Relaxed structures: Ta3AlC2

In Ta3AlC2, one Ta atom in 24 (3-fold site) was replaced by Sc, V or Mo. All runs used one cell of 48 atoms, in which the atoms and the lattice relaxed.

Sc substituting for Ta (3-fold site) in Ta3AlC2 (P63/mmc), 1 in 24, relaxed in r2SCAN:
{"group": "P3m1", "cell": {"a": 6.203, "c": 19.136}, "sites": [["Al", "1b", "1/3", "2/3", 0.2486], ["Al", "1b", "1/3", "2/3", 0.7504], ["Al", "3d", 0.334, 0.167, 0.7503], ["Al", "3d", 0.3379, 0.1689, 0.2507], ["C", "1a", 0, 0, 0.5685], ["C", "1a", 0, 0, 0.931], ["C", "1c", "2/3", "1/3", 0.0689], ["C", "1c", "2/3", "1/3", 0.4319], ["C", "3d", 0.0002, 0.5001, 0.5686], ["C", "3d", 0.1666, 0.3331, 0.432], ["C", "3d", 0.1687, 0.3374, 0.0676], ["C", "3d", 0.5004, 0.0008, 0.9308], ["Sc", "1a", 0, 0, 0.135], ["Ta", "1a", 0, 0, 0.3652], ["Ta", "1b", "1/3", "2/3", 0.5004], ["Ta", "1b", "1/3", "2/3", 0.998], ["Ta", "1c", "2/3", "1/3", 0.6344], ["Ta", "1c", "2/3", "1/3", 0.8669], ["Ta", "3d", 0.0007, 0.5003, 0.3667], ["Ta", "3d", 0.0022, 0.5011, 0.1323], ["Ta", "3d", 0.1666, 0.3331, 0.6346], ["Ta", "3d", 0.1667, 0.3334, 0.866], ["Ta", "3d", 0.3331, 0.1666, 0.5], ["Ta", "3d", 0.3334, 0.1667, 0.0006]]}

Sc substituting for Ta (3-fold site) in Ta3AlC2 (P63/mmc), 1 in 24, relaxed in PBEsol:
{"group": "P3m1", "cell": {"a": 6.176, "c": 19.054}, "sites": [["Al", "1b", "1/3", "2/3", 0.2486], ["Al", "1b", "1/3", "2/3", 0.7504], ["Al", "3d", 0.3339, 0.1669, 0.7503], ["Al", "3d", 0.3371, 0.1686, 0.2505], ["C", "1a", 0, 0, 0.5687], ["C", "1a", 0, 0, 0.931], ["C", "1c", "2/3", "1/3", 0.069], ["C", "1c", "2/3", "1/3", 0.4317], ["C", "3d", 0.0002, 0.5001, 0.5687], ["C", "3d", 0.1665, 0.3331, 0.4318], ["C", "3d", 0.1684, 0.3369, 0.0679], ["C", "3d", 0.5003, 0.0007, 0.9308], ["Sc", "1a", 0, 0, 0.1346], ["Ta", "1a", 0, 0, 0.3656], ["Ta", "1b", "1/3", "2/3", 0.5003], ["Ta", "1b", "1/3", "2/3", 0.9983], ["Ta", "1c", "2/3", "1/3", 0.6341], ["Ta", "1c", "2/3", "1/3", 0.8672], ["Ta", "3d", 0.0005, 0.5003, 0.3669], ["Ta", "3d", 0.0019, 0.501, 0.1321], ["Ta", "3d", 0.1666, 0.3332, 0.6343], ["Ta", "3d", 0.1667, 0.3335, 0.8664], ["Ta", "3d", 0.3331, 0.1666, 0.5], ["Ta", "3d", 0.3333, 0.1666, 0.0005]]}

Sc substituting for Ta (3-fold site) in Ta3AlC2 (P63/mmc), 1 in 24, relaxed in HSE06:
{"group": "P3m1", "cell": {"a": 6.19, "c": 19.098}, "sites": [["Al", "1b", "1/3", "2/3", 0.2485], ["Al", "1b", "1/3", "2/3", 0.7504], ["Al", "3d", 0.334, 0.167, 0.7503], ["Al", "3d", 0.3368, 0.1684, 0.2507], ["C", "1a", 0, 0, 0.5684], ["C", "1a", 0, 0, 0.9311], ["C", "1c", "2/3", "1/3", 0.0688], ["C", "1c", "2/3", "1/3", 0.432], ["C", "3d", 0.0002, 0.5001, 0.5684], ["C", "3d", 0.1666, 0.3332, 0.4321], ["C", "3d", 0.1687, 0.3374, 0.0676], ["C", "3d", 0.5004, 0.0008, 0.931], ["Sc", "1a", 0, 0, 0.1346], ["Ta", "1a", 0, 0, 0.3654], ["Ta", "1b", "1/3", "2/3", 0.5004], ["Ta", "1b", "1/3", "2/3", 0.9979], ["Ta", "1c", "2/3", "1/3", 0.6342], ["Ta", "1c", "2/3", "1/3", 0.8673], ["Ta", "3d", 0.0007, 0.5003, 0.3668], ["Ta", "3d", 0.0023, 0.5011, 0.1322], ["Ta", "3d", 0.1665, 0.3331, 0.6343], ["Ta", "3d", 0.1667, 0.3334, 0.8663], ["Ta", "3d", 0.3332, 0.1666, 0.4999], ["Ta", "3d", 0.3336, 0.1668, 0.0007]]}

V substituting for Ta (3-fold site) in Ta3AlC2 (P63/mmc), 1 in 24, relaxed in r2SCAN:
{"group": "P3m1", "cell": {"a": 6.164, "c": 19.147}, "sites": [["Al", "1b", "1/3", "2/3", 0.2493], ["Al", "1b", "1/3", "2/3", 0.7503], ["Al", "3d", 0.3214, 0.1607, 0.2479], ["Al", "3d", 0.3333, 0.1666, 0.7504], ["C", "1a", 0, 0, 0.5678], ["C", "1a", 0, 0, 0.9327], ["C", "1c", "2/3", "1/3", 0.0692], ["C", "1c", "2/3", "1/3", 0.4309], ["C", "3d", 0.0003, 0.5002, 0.933], ["C", "3d", 0.1645, 0.329, 0.0706], ["C", "3d", 0.1671, 0.3341, 0.4309], ["C", "3d", 0.5, 0.0001, 0.5678], ["Ta", "1a", 0, 0, 0.3654], ["Ta", "1b", "1/3", "2/3", 0.0011], ["Ta", "1b", "1/3", "2/3", 0.4992], ["Ta", "1c", "2/3", "1/3", 0.6342], ["Ta", "1c", "2/3", "1/3", 0.8666], ["Ta", "3d", 0.0006, 0.5003, 0.1345], ["Ta", "3d", 0.1667, 0.3333, 0.634], ["Ta", "3d", 0.1667, 0.3333, 0.8665], ["Ta", "3d", 0.3324, 0.1662, 0.0017], ["Ta", "3d", 0.3335, 0.1668, 0.4994], ["Ta", "3d", 0.5003, 0.0005, 0.3643], ["V", "1a", 0, 0, 0.1306]]}

V substituting for Ta (3-fold site) in Ta3AlC2 (P63/mmc), 1 in 24, relaxed in PBEsol:
{"group": "P3m1", "cell": {"a": 6.14, "c": 19.06}, "sites": [["Al", "1b", "1/3", "2/3", 0.2493], ["Al", "1b", "1/3", "2/3", 0.7504], ["Al", "3d", 0.3223, 0.1611, 0.2479], ["Al", "3d", 0.3333, 0.1666, 0.7504], ["C", "1a", 0, 0, 0.5679], ["C", "1a", 0, 0, 0.9325], ["C", "1c", "2/3", "1/3", 0.0693], ["C", "1c", "2/3", "1/3", 0.4307], ["C", "3d", 0.0004, 0.5002, 0.9328], ["C", "3d", 0.1643, 0.3285, 0.0707], ["C", "3d", 0.167, 0.3341, 0.4307], ["C", "3d", 0.5, 0.0001, 0.568], ["Ta", "1a", 0, 0, 0.3656], ["Ta", "1b", "1/3", "2/3", 0.0013], ["Ta", "1b", "1/3", "2/3", 0.4993], ["Ta", "1c", "2/3", "1/3", 0.6339], ["Ta", "1c", "2/3", "1/3", 0.8669], ["Ta", "3d", 0.0005, 0.5002, 0.1342], ["Ta", "3d", 0.1667, 0.3333, 0.6338], ["Ta", "3d", 0.1667, 0.3334, 0.8668], ["Ta", "3d", 0.3324, 0.1662, 0.0016], ["Ta", "3d", 0.3335, 0.1668, 0.4994], ["Ta", "3d", 0.5002, 0.0005, 0.3646], ["V", "1a", 0, 0, 0.1302]]}

V substituting for Ta (3-fold site) in Ta3AlC2 (P63/mmc), 1 in 24, relaxed in HSE06:
{"group": "P3m1", "cell": {"a": 6.149, "c": 19.113}, "sites": [["Al", "1b", "1/3", "2/3", 0.2493], ["Al", "1b", "1/3", "2/3", 0.7503], ["Al", "3d", 0.3213, 0.1606, 0.2478], ["Al", "3d", 0.3331, 0.1666, 0.7504], ["C", "1a", 0, 0, 0.5676], ["C", "1a", 0, 0, 0.9328], ["C", "1c", "2/3", "1/3", 0.069], ["C", "1c", "2/3", "1/3", 0.431], ["C", "3d", 0.0004, 0.5002, 0.9332], ["C", "3d", 0.164, 0.328, 0.0706], ["C", "3d", 0.1671, 0.3341, 0.4309], ["C", "3d", 0.5001, 0.0001, 0.5676], ["Ta", "1a", 0, 0, 0.3656], ["Ta", "1b", "1/3", "2/3", 0.0015], ["Ta", "1b", "1/3", "2/3", 0.4992], ["Ta", "1c", "2/3", "1/3", 0.6339], ["Ta", "1c", "2/3", "1/3", 0.8669], ["Ta", "3d", 0.0005, 0.5003, 0.1343], ["Ta", "3d", 0.1667, 0.3333, 0.6337], ["Ta", "3d", 0.1667, 0.3334, 0.8668], ["Ta", "3d", 0.3325, 0.1662, 0.0016], ["Ta", "3d", 0.3335, 0.1668, 0.4993], ["Ta", "3d", 0.5003, 0.0005, 0.3646], ["V", "1a", 0, 0, 0.1299]]}

Mo substituting for Ta (3-fold site) in Ta3AlC2 (P63/mmc), 1 in 24, relaxed in r2SCAN:
{"group": "P3m1", "cell": {"a": 6.172, "c": 19.158}, "sites": [["Al", "1b", "1/3", "2/3", 0.2499], ["Al", "1b", "1/3", "2/3", 0.7501], ["Al", "3d", 0.3263, 0.1632, 0.2489], ["Al", "3d", 0.3329, 0.1665, 0.7502], ["C", "1a", 0, 0, 0.568], ["C", "1a", 0, 0, 0.9322], ["C", "1c", "2/3", "1/3", 0.0688], ["C", "1c", "2/3", "1/3", 0.4313], ["C", "3d", 0.167, 0.334, 0.4313], ["C", "3d", 0.1676, 0.3352, 0.0691], ["C", "3d", 0.5, 0.0001, 0.5681], ["C", "3d", 0.5002, 0.0003, 0.9324], ["Mo", "1a", 0, 0, 0.1346], ["Ta", "1a", 0, 0, 0.366], ["Ta", "1b", "1/3", "2/3", 0.4995], ["Ta", "1b", "1/3", "2/3", 0.9981], ["Ta", "1c", "2/3", "1/3", 0.6344], ["Ta", "1c", "2/3", "1/3", 0.8663], ["Ta", "3d", 0.0002, 0.5001, 0.1339], ["Ta", "3d", 0.1664, 0.3328, 0.8664], ["Ta", "3d", 0.1666, 0.3333, 0.6342], ["Ta", "3d", 0.3328, 0.1664, 0.0012], ["Ta", "3d", 0.3336, 0.1668, 0.4998], ["Ta", "3d", 0.5001, 0.0003, 0.3649]]}

Mo substituting for Ta (3-fold site) in Ta3AlC2 (P63/mmc), 1 in 24, relaxed in PBEsol:
{"group": "P3m1", "cell": {"a": 6.147, "c": 19.075}, "sites": [["Al", "1b", "1/3", "2/3", 0.2499], ["Al", "1b", "1/3", "2/3", 0.7501], ["Al", "3d", 0.3269, 0.1634, 0.249], ["Al", "3d", 0.3334, 0.1667, 0.7501], ["C", "1a", 0, 0, 0.5682], ["C", "1a", 0, 0, 0.932], ["C", "1c", "2/3", "1/3", 0.0689], ["C", "1c", "2/3", "1/3", 0.4312], ["C", "3d", 0.167, 0.3339, 0.4312], ["C", "3d", 0.1673, 0.3345, 0.0693], ["C", "3d", 0.5, 0, 0.5682], ["C", "3d", 0.5001, 0.0002, 0.9322], ["Mo", "1a", 0, 0, 0.134], ["Ta", "1a", 0, 0, 0.3662], ["Ta", "1b", "1/3", "2/3", 0.4996], ["Ta", "1b", "1/3", "2/3", 0.9986], ["Ta", "1c", "2/3", "1/3", 0.6339], ["Ta", "1c", "2/3", "1/3", 0.8667], ["Ta", "3d", 0, 0.5, 0.1338], ["Ta", "3d", 0.1664, 0.3329, 0.8666], ["Ta", "3d", 0.1667, 0.3333, 0.6339], ["Ta", "3d", 0.3327, 0.1664, 0.001], ["Ta", "3d", 0.3335, 0.1667, 0.4998], ["Ta", "3d", 0.5001, 0.0002, 0.3652]]}

Mo substituting for Ta (3-fold site) in Ta3AlC2 (P63/mmc), 1 in 24, relaxed in HSE06:
{"group": "P3m1", "cell": {"a": 6.158, "c": 19.119}, "sites": [["Al", "1b", "1/3", "2/3", 0.2499], ["Al", "1b", "1/3", "2/3", 0.7501], ["Al", "3d", 0.3256, 0.1628, 0.2488], ["Al", "3d", 0.3329, 0.1665, 0.7502], ["C", "1a", 0, 0, 0.5679], ["C", "1a", 0, 0, 0.9324], ["C", "1c", "2/3", "1/3", 0.0687], ["C", "1c", "2/3", "1/3", 0.4314], ["C", "3d", 0.167, 0.334, 0.4314], ["C", "3d", 0.1675, 0.335, 0.069], ["C", "3d", 0.5, 0.0001, 0.5679], ["C", "3d", 0.5002, 0.0003, 0.9326], ["Mo", "1a", 0, 0, 0.1341], ["Ta", "1a", 0, 0, 0.3663], ["Ta", "1b", "1/3", "2/3", 0.4994], ["Ta", "1b", "1/3", "2/3", 0.9982], ["Ta", "1c", "2/3", "1/3", 0.6341], ["Ta", "1c", "2/3", "1/3", 0.8666], ["Ta", "3d", 0, 0.5, 0.1336], ["Ta", "3d", 0.1664, 0.3328, 0.8667], ["Ta", "3d", 0.1666, 0.3333, 0.6339], ["Ta", "3d", 0.3327, 0.1664, 0.0013], ["Ta", "3d", 0.3336, 0.1668, 0.4998], ["Ta", "3d", 0.5001, 0.0003, 0.3651]]}
